Orthorhombic CaSnCd2O4 from first principles

This crystal was built from MgSnZn2O4 (Pmm2; itself made from SnO by substitution) by replacing Mg by Ca, then replacing Zn by Cd, then rearranging the Cd and Sn atoms into a pattern of space group Aem2.

Method
VASP relaxed the cell in PBEsol, with PBE PAW potentials (O, Ca_sv, Cd, Sn_d), a 520 eV cutoff, Gaussian smearing of 0.02 eV. That geometry also served for the hybrid HSE06 (VASP). A copy was also relaxed with the machine-learned potential MACE-MPA-0+D3(BJ).

Computing times, on virtual CPUs of a shared Intel Xeon server
Method | k-points | One run
PBEsol (VASP) | 5×5×4 | 3.5 min on 2 CPUs
r2SCAN (VASP) | 5×5×4 | 6.4 min on 2 CPUs
HSE06 (VASP) | 3×3×2 | 5.1 min on 16 CPUs
MACE-MPA-0+D3(BJ) | n/a | under 1 s on 1 CPU
One run is the wall time to compute the 16-atom cell from scratch, at fixed geometry with those k-points, plus any analysis of its bands, orbitals and charges, which differs between methods. Semilocal runs correct the energies, forces and stresses of HSE06 (VASP) for a coarse k-mesh, and a single run's time leaves them out.

An atom moved by 0.9 Å as the cell relaxed, so its bonds may not be those that it was built with. The cell's proportions changed by 82% as it relaxed. The HSE06 k-mesh is coarse, which can put its gap about 0.05 eV off.

Structure
The crystal is orthorhombic (Aem2). Its primitive cell in fractional coordinates:
a, b, c = 4.911, 4.911, 9.304 Å; α, β, γ = 90°, 90°, 92.11°
O 0.8591 0.3591 0.9874
O 0.3591 0.8591 0.0126
O 0.8666 0.9512 0.2566
O 0.4512 0.3666 0.2566
O 0.8644 0.3644 0.5055
O 0.3644 0.8644 0.4945
O 0.9512 0.8666 0.7434
O 0.3666 0.4512 0.7434
Ca 0.866 0.866 0
Ca 0.366 0.366 0
Cd 0.3558 0.8558 0.2526
Cd 0.8558 0.3558 0.7474
Cd 0.8602 0.8602 0.5
Cd 0.3602 0.3602 0.5
Sn 0.8766 0.3766 0.2605
Sn 0.3766 0.8766 0.7395

Stability
At 0 K, MACE-MPA-0+D3(BJ) finds no imaginary vibration in a supercell of 64 atoms.

Properties
Property | Method and value
Band gap (eV) | PBEsol gives 0.16, HSE06 gives 0.90
Formation energy (eV/atom) | PBEsol gives −1.582, MACE-MPA-0+D3(BJ) gives −1.716
Volume per atom (Å³) | PBEsol gives 14.01, MACE-MPA-0+D3(BJ) gives 14.31
Bulk modulus (GPa) | MACE-MPA-0+D3(BJ) gives 95